Relaxed structures: Ba2La2CuAgO8

In Ba2La2CuAgO8, every Ba atom was replaced by Ca or Sr. Each began in the structure of Ba2La2CuAgO8, and the atoms and the lattice relaxed within its symmetry.

Ba2La2CuAgO8 (Amm2), relaxed in PBEsol (VASP):
{"group": "Amm2", "cell": {"a": 5.594, "b": 5.609, "c": 12.854}, "sites": [["Ag", "2b", 0.5, 0, 0.138], ["Ba", "2a", 0, 0, 0.9999], ["Ba", "2b", 0.5, 0, 0.4995], ["Cu", "2a", 0, 0, 0.6489], ["La", "2a", 0, 0, 0.2812], ["La", "2b", 0.5, 0, 0.7795], ["O", "2a", 0, 0, 0.4572], ["O", "2a", 0, 0, 0.8066], ["O", "2b", 0.5, 0, 0.305], ["O", "2b", 0.5, 0, 0.962], ["O", "8f", 0.2412, 0.2381, 0.6552]]}

Ca2La2CuAgO8 (Amm2), unstable to distortion according to a learned potential, relaxed in PBEsol (VASP):
{"group": "Amm2", "cell": {"a": 5.496, "b": 5.507, "c": 12.09}, "sites": [["Ag", "2b", 0.5, 0, 0.14], ["Ca", "2a", 0, 0, 0.0035], ["Ca", "2b", 0.5, 0, 0.5054], ["Cu", "2a", 0, 0, 0.6393], ["La", "2a", 0, 0, 0.2857], ["La", "2b", 0.5, 0, 0.7824], ["O", "2a", 0, 0, 0.4692], ["O", "2a", 0, 0, 0.8162], ["O", "2b", 0.5, 0, 0.3187], ["O", "2b", 0.5, 0, 0.9657], ["O", "8f", 0.2414, 0.2406, 0.6431]]}

Sr2La2CuAgO8 (Amm2), unstable to distortion according to a learned potential, relaxed in PBEsol (VASP):
{"group": "Amm2", "cell": {"a": 5.533, "b": 5.541, "c": 12.455}, "sites": [["Ag", "2b", 0.5, 0, 0.1387], ["Cu", "2a", 0, 0, 0.6421], ["La", "2a", 0, 0, 0.2841], ["La", "2b", 0.5, 0, 0.781], ["O", "2a", 0, 0, 0.4664], ["O", "2a", 0, 0, 0.8097], ["O", "2b", 0.5, 0, 0.3114], ["O", "2b", 0.5, 0, 0.9641], ["O", "8f", 0.2412, 0.2404, 0.6489], ["Sr", "2a", 0, 0, 0.0023], ["Sr", "2b", 0.5, 0, 0.5032]]}

Ca2La2CuAgO8 (Amm2), held on the lattice of Ba2La2CuAgO8, relaxed in r2SCAN (VASP):
{"group": "Amm2", "cell": {"a": 5.616, "b": 5.635, "c": 13.085}, "sites": [["Ag", "2b", 0.5, 0, 0.1382], ["Ca", "2a", 0, 0, 0.0007], ["Ca", "2b", 0.5, 0, 0.5036], ["Cu", "2a", 0, 0, 0.6403], ["La", "2a", 0, 0, 0.2867], ["La", "2b", 0.5, 0, 0.7831], ["O", "2a", 0, 0, 0.4627], ["O", "2a", 0, 0, 0.8174], ["O", "2b", 0.5, 0, 0.3154], ["O", "2b", 0.5, 0, 0.964], ["O", "8f", 0.2413, 0.2377, 0.6466]]}

Ca2La2CuAgO8 (Amm2), held on the lattice of Ba2La2CuAgO8, relaxed in PBEsol (VASP):
{"group": "Amm2", "cell": {"a": 5.594, "b": 5.609, "c": 12.854}, "sites": [["Ag", "2b", 0.5, 0, 0.1387], ["Ca", "2a", 0, 0, 0.9997], ["Ca", "2b", 0.5, 0, 0.5029], ["Cu", "2a", 0, 0, 0.64], ["La", "2a", 0, 0, 0.2853], ["La", "2b", 0.5, 0, 0.7823], ["O", "2a", 0, 0, 0.464], ["O", "2a", 0, 0, 0.8169], ["O", "2b", 0.5, 0, 0.3154], ["O", "2b", 0.5, 0, 0.9644], ["O", "8f", 0.2421, 0.2387, 0.6472]]}
